Relaxed structures: HfZrN2F2

One point defect at a time was put into HfZrN2F2: F vacancy; Hf vacancy; Zr interstitial. The perfect cell has 24 atoms. Its lattice was held, and the atoms relaxed.

A neutral F vacancy in HfZrN2F2 (P-4m2), 24-atom cell, spin-polarized, relaxed in PBEsol (VASP):
23
Lattice="5.1269 0 5.1269 -5.1269 0 5.1269 -5.1269 -5.1287 0" pbc="T T T"
F -3.861 -3.833 1.285
F -1.282 -1.27 1.282
Hf 0.005 -2.557 2.568
Zr 2.526 -0.037 2.601
N -3.845 -3.857 3.845
F -6.406 -3.833 3.829
F -3.845 -1.291 3.845
N -1.246 -1.294 3.842
F -1.285 -3.833 3.861
Zr -0.007 -5.117 5.134
Hf -2.554 -2.571 5.136
Hf 2.559 -2.557 5.122
Zr 0.038 -0.037 5.089
N -6.409 -3.823 6.409
F -3.829 -3.833 6.406
N -1.282 -3.834 6.409
N -3.848 -1.294 6.444
F -1.282 -1.304 6.409
N 1.284 -1.294 6.373
Zr -2.556 -5.117 7.683
Hf -0.01 -2.571 7.681
N -3.845 -3.786 8.972
N -1.317 -1.294 8.975

A neutral Hf vacancy in HfZrN2F2 (P-4m2), 24-atom cell, spin-polarized, relaxed in PBEsol (VASP):
{"group": "I-4m2", "cell": {"a": 7.251, "c": 10.257}, "sites": [["F", "8i", 0, 0.2696, 0.1422], ["F", "8i", 0, 0.2759, 0.6499], ["Hf", "2c", 0, 0.5, 0.25], ["Hf", "4e", 0, 0, 0.2618], ["N", "8i", 0, 0.19, 0.9086], ["N", "8i", 0, 0.2378, 0.3836], ["Zr", "8g", 0.2406, 0.2406, 0.5]]}

A neutral Zr interstitial in HfZrN2F2 (P-4m2), 24-atom cell, relaxed in PBEsol (VASP):
{"group": "I-4m2", "cell": {"a": 7.251, "c": 10.257}, "sites": [["F", "8i", 0, 0.2468, 0.3758], ["F", "8i", 0, 0.2494, 0.8762], ["Hf", "2a", 0, 0, 0], ["Hf", "2b", 0, 0, 0.5], ["Hf", "4f", 0, 0.5, 0.5132], ["N", "8i", 0, 0.2489, 0.6222], ["N", "8i", 0, 0.2498, 0.1223], ["Zr", "2c", 0, 0.5, 0.25], ["Zr", "8h", 0.2384, 0.2616, 0.75]]}
